Pt10GeSi4 (C2/m)

The starting structure is that of Pt2Si (I4/mmm), with 1/5 of the Si replaced by Ge in one ordered arrangement.

Method
r2SCAN: meta-GGA DFT (our DFT code), gave the structure
PBEsol: plane-wave DFT (our DFT code), relaxed for itself
PET-OMat-S: machine-learned potential, relaxed for itself
HSE06: hybrid DFT (our DFT code), relaxed for itself

Computing times, on virtual CPUs of a shared AMD EPYC server
Method | k-points | One run
r2SCAN (our DFT code) | 6×6×8 | 1.8 min on 2 CPUs
r2SCAN (VASP) | 6×6×8 | not given
PBEsol (our DFT code) | 6×6×8 | 69 s on 2 CPUs
r2SCAN+SOC (our DFT code) | 6×6×8 | 91 s on 8 CPUs
HSE06 (our DFT code) | 6×6×8 | 73 s on 16 CPUs
PET-OMat-S | n/a | under 1 s on 1 CPU
One run is the wall time to compute the 15-atom cell from scratch, at fixed geometry with those k-points, plus any analysis of its bands, orbitals and charges, which differs between methods.

HSE06 tends to make a metal's bands too wide and its moments too large, so a GGA is often nearer to measurement. The density of states is a broadened average over interpolated bands, and can be 20% or more from the value at the Fermi level itself.

Structure
Monoclinic, C2/m (No. 12), with a = 20.655 Å, b = 5.591 Å, c = 4.104 Å, β = 97.1°
Si 4i (0.2009, 0, 0.209), 4i (0.4001, 0, 0.378)
Ge 2a (0, 0, 0)
Pt 8j (0.1038, 0.252, 0.123), 4h (0, 0.256, 1/2), 8j (0.2991, 0.250, 0.291)

Properties
Property | r2SCAN | PBEsol | PET-OMat-S | HSE06
Formation energy (eV/atom) | −0.701 | −0.680 | −0.649 | −0.802
Bulk modulus (GPa) | n/a | 225 | 197 | n/a
Density of states within 0.4 eV of E_F (states/eV per atom) | 0.25 | 0.26 | n/a | 0.20
Shear modulus (GPa) | n/a | 74 | 59 | n/a

Stability
At 0 K, PBEsol finds no imaginary vibration at the zone centre.